Relaxed structures: AgCuAl

In AgCuAl, every Ag atom was replaced by Ti, Rh or Au. Each began in the structure of AgCuAl, and the atoms and the lattice relaxed within its symmetry.

AgCuAl (F-43m), relaxed in r2SCAN (our DFT code):
{"group": "F-43m", "cell": {"a": 5.867}, "sites": [["Ag", "4c", 0.25, 0.25, 0.25], ["Al", "4d", 0.25, 0.25, 0.75], ["Cu", "4a", 0, 0, 0]]}

TiCuAl (F-43m), relaxed in LDA (VASP):
{"group": "F-43m", "cell": {"a": 5.696}, "sites": [["Al", "4d", 0.25, 0.25, 0.75], ["Cu", "4a", 0, 0, 0], ["Ti", "4c", 0.25, 0.25, 0.25]]}

TiCuAl (F-43m), relaxed in r2SCAN (our DFT code):
{"group": "F-43m", "cell": {"a": 5.779}, "sites": [["Al", "4d", 0.25, 0.25, 0.75], ["Cu", "4a", 0, 0, 0], ["Ti", "4c", 0.25, 0.25, 0.25]]}

RhCuAl (F-43m), relaxed in LDA (VASP):
{"group": "F-43m", "cell": {"a": 5.575}, "sites": [["Al", "4d", 0.25, 0.25, 0.75], ["Cu", "4a", 0, 0, 0], ["Rh", "4c", 0.25, 0.25, 0.25]]}

RhCuAl (F-43m), relaxed in r2SCAN (our DFT code):
{"group": "F-43m", "cell": {"a": 5.64}, "sites": [["Al", "4d", 0.25, 0.25, 0.75], ["Cu", "4a", 0, 0, 0], ["Rh", "4c", 0.25, 0.25, 0.25]]}

AuCuAl (F-43m), unstable to distortion according to a learned potential, relaxed in LDA (VASP):
{"group": "F-43m", "cell": {"a": 5.761}, "sites": [["Al", "4d", 0.25, 0.25, 0.75], ["Au", "4c", 0.25, 0.25, 0.25], ["Cu", "4a", 0, 0, 0]]}

AuCuAl (F-43m), unstable to distortion according to a learned potential, relaxed in r2SCAN (our DFT code):
{"group": "F-43m", "cell": {"a": 5.833}, "sites": [["Al", "4d", 0.25, 0.25, 0.75], ["Au", "4c", 0.25, 0.25, 0.25], ["Cu", "4a", 0, 0, 0]]}

RhCuAl (F-43m), held on the lattice of AgCuAl, relaxed in PBEsol (our DFT code):
{"group": "F-43m", "cell": {"a": 5.831}, "sites": [["Al", "4d", 0.25, 0.25, 0.75], ["Cu", "4a", 0, 0, 0], ["Rh", "4c", 0.25, 0.25, 0.25]]}

RhCuAl (F-43m), held on the lattice of AgCuAl, relaxed in LDA (VASP):
{"group": "F-43m", "cell": {"a": 5.772}, "sites": [["Al", "4d", 0.25, 0.25, 0.75], ["Cu", "4a", 0, 0, 0], ["Rh", "4c", 0.25, 0.25, 0.25]]}

RhCuAl (F-43m), held on the lattice of AgCuAl, relaxed in r2SCAN (our DFT code):
{"group": "F-43m", "cell": {"a": 5.867}, "sites": [["Al", "4d", 0.25, 0.25, 0.75], ["Cu", "4a", 0, 0, 0], ["Rh", "4c", 0.25, 0.25, 0.25]]}
